W3CrMo2N6 (R3)

W3CrMo2N6 was built from WMoN2 (R3; itself made from MoN by substitution) by replacing 33.3% of the Mo by Cr in an ordered pattern.

How was it computed?
The geometry is from PBEsol (420 eV cutoff) under symmetry constraints. Values from the machine-learned potential PET-OMat-S and r2SCAN follow a separate relaxation.

Computing times, on virtual CPUs of a shared Intel Xeon (Granite Rapids) server
Method | k-points | One run
PBEsol | 8×8×8 | 1.9 min on 2 CPUs
r2SCAN | 8×8×8 | 2.8 min on 2 CPUs
PET-OMat-S | n/a | under 1 s on 1 CPU
One run is the wall time to compute the 12-atom cell from scratch, at fixed geometry with those k-points, plus any analysis of its bands, orbitals and charges, which differs between methods.

A machine-learned potential finds that this structure, once disturbed, distorts and gains at least 8 meV per atom. The properties listed below are for a state with no moment on Cr. The density of states is a broadened average over interpolated bands, and can be 20% or more from the value at the Fermi level itself.

Where are the atoms?
Trigonal, R3 (No. 146, hexagonal axes), with a = 4.868 Å, c = 16.803 Å
N 9b (0.0054, 0.3439, 0.2518), 9b (0.3402, 0.3324, 0.0815)
Cr 3a (0, 0, 0.6666)
Mo 3a (0, 0, 0.3336), 3a (0, 0, 0.1671)
W 3a (0, 0, 0.9998), 3a (0, 0, 0.8318), 3a (0, 0, 0.5010)

What is known of its stability?
At 0 K, PET-OMat-S finds it unstable, with imaginary vibration in a supercell of 48 atoms (down to 108i cm⁻¹).

What does the calculation predict?
Property | Method and value
Formation energy (eV/atom) | PBEsol gives −0.503, PET-OMat-S gives −0.389, r2SCAN gives −0.367
Volume per atom (Å³) | PBEsol gives 9.58, PET-OMat-S gives 9.84, r2SCAN gives 9.73
Bulk modulus (GPa) | PET-OMat-S gives 334
Density of states within 0.4 eV of E_F (states/eV per atom) | PBEsol gives 0.54, r2SCAN gives 0.53

It has no band gap in PBEsol, and the states at the Fermi level are mainly Cr d, W d and Mo d.